Cu6Ru6NbIr3 (P3m1)

This crystal was modelled from Ru3Ir (P63/mmc) by making a 2 + 2 superlattice of Ru and Cu (0001) planes, then replacing 25% of the Ir by Nb in an ordered pattern.

Structure relaxed by r2SCAN in the program VASP. Relaxed separately: PBEsol (Quantum ESPRESSO) and the machine-learned potential PET-OMat-S.

Computing times, on virtual CPUs of a shared Intel Xeon server
Method | k-points | One run
r2SCAN (VASP) | 7×7×4 | not given
r2SCAN (GPAW) | 7×7×4 | 23 min on 8 CPUs
PBEsol (Quantum ESPRESSO) | 7×7×4 | not given
OFR2 (VASP) | 7×7×4 | not given
PET-OMat-S | n/a | under 1 s on 1 CPU
One run is the wall time to compute the 16-atom cell from scratch, at fixed geometry with those k-points, plus any analysis of its bands, orbitals and charges, which differs between methods.

The density of states is a broadened average over interpolated bands, and can be 20% or more from the value at the Fermi level itself.

data_Cu6Ru6NbIr3
_symmetry_space_group_name_H-M 'P3m1'
_symmetry_Int_Tables_number 156
_cell_length_a 5.403
_cell_length_b 5.403
_cell_length_c 8.49
_cell_angle_alpha 90
_cell_angle_beta 90
_cell_angle_gamma 120
loop_
_atom_site_label
_atom_site_fract_x
_atom_site_fract_y
_atom_site_fract_z
Cu1 0.3237 0.1618 0.3821
Ru1 0.3319 0.1659 0.8756
Ru2 0.1575 0.315 0.1242
Cu2 0.1672 0.3344 0.6234
Nb1 0.3333 0.6667 0.3543
Ir1 0.3333 0.6667 0.8817
Ir2 0.6667 0.3333 0.1277
Ir3 0.6667 0.3333 0.6204

Method | Formation energy (eV/atom) | Volume per atom (Å³) | Bulk modulus (GPa) | Density of states within 0.4 eV of E_F (states/eV per atom)
r2SCAN | 0.080 | 13.42 | n/a | 0.76
PBEsol | 0.089 | 13.15 | n/a | 0.80
PET-OMat-S | 0.092 | 13.69 | 215 | n/a

It has no band gap in r2SCAN, and the states at the Fermi level are mainly Ru d and Ir d.

At 0 K, PET-OMat-S finds no imaginary vibration in a supercell of 64 atoms. In r2SCAN it is unstable against its elements.